Hexagonal Zr6WSb2 from first principles

This crystal was built from Zr6CrSb2 (P-62m) by replacing Cr by W.

How was it computed?
Our DFT code relaxed the cell in r2SCAN, with our DFT code's soft PAW datasets, plane waves to 500 eV, Gaussian smearing of 0.1 eV. A copy was also relaxed with the hybrid HSE06 (our DFT code), PBEsol (our DFT code) and the machine-learned potential PET-OMat-S.

Computing times, on virtual CPUs of a shared AMD EPYC server
Method | k-points | One run
r2SCAN (our DFT code) | 5×5×10 | 56 s on 1 CPU
PBEsol (our DFT code) | 5×5×10 | 46 s on 1 CPU
r2SCAN+rVV10 (our DFT code) | 5×5×10 | 52 s on 1 CPU
OFR2 (VASP) | 5×5×10 | not given
HSE06 (our DFT code) | 5×5×10 | 51 s on 8 CPUs
PET-OMat-S | n/a | under 1 s on 1 CPU
One run is the wall time to compute the 9-atom cell from scratch, at fixed geometry with those k-points, plus any analysis of its bands, orbitals and charges, which differs between methods.

HSE06 tends to make a metal's bands too wide and its moments too large, so a GGA is often nearer to measurement. The density of states is a broadened average over interpolated bands, and can be 20% or more from the value at the Fermi level itself.

Where are the atoms?
The crystal is hexagonal (P-62m). Its primitive cell in fractional coordinates:
a, b, c = 7.846, 7.846, 3.74 Å; α, β, γ = 90°, 90°, 120°
W 0 0 0
Zr 0 0.5967 0
Zr 0.5967 0 0
Zr 0.4033 0.4033 0
Zr 0 0.2485 0.5
Zr 0.2485 0 0.5
Zr 0.7515 0.7515 0.5
Sb 0.6667 0.3333 0.5
Sb 0.3333 0.6667 0.5

What is known of its stability?
At 0 K, PBEsol finds no imaginary vibration at the zone centre.

What does the calculation predict?
Formation energy (eV/atom): r2SCAN gives −0.463, HSE06 gives −0.471, PBEsol gives −0.450, PET-OMat-S gives −0.402
Volume per atom (Å³): r2SCAN gives 22.15, HSE06 gives 21.93, PBEsol gives 21.42, PET-OMat-S gives 22.25
Bulk modulus (GPa): r2SCAN gives 116, PBEsol gives 121, PET-OMat-S gives 108
Density of states at E_F (states/eV per atom): r2SCAN gives 0.74, HSE06 gives 0.54, PBEsol gives 0.74
Shear modulus (GPa): r2SCAN gives 41, PBEsol gives 51, PET-OMat-S gives 43
Debye temperature from elasticity (K): r2SCAN gives 266, PBEsol gives 295, PET-OMat-S gives 274
Highest phonon at Γ (cm⁻¹): HSE06 gives 217, PBEsol gives 213, PET-OMat-S gives 204

It has no band gap in r2SCAN, and the states at the Fermi level are mainly Zr d. It has none in HSE06 either.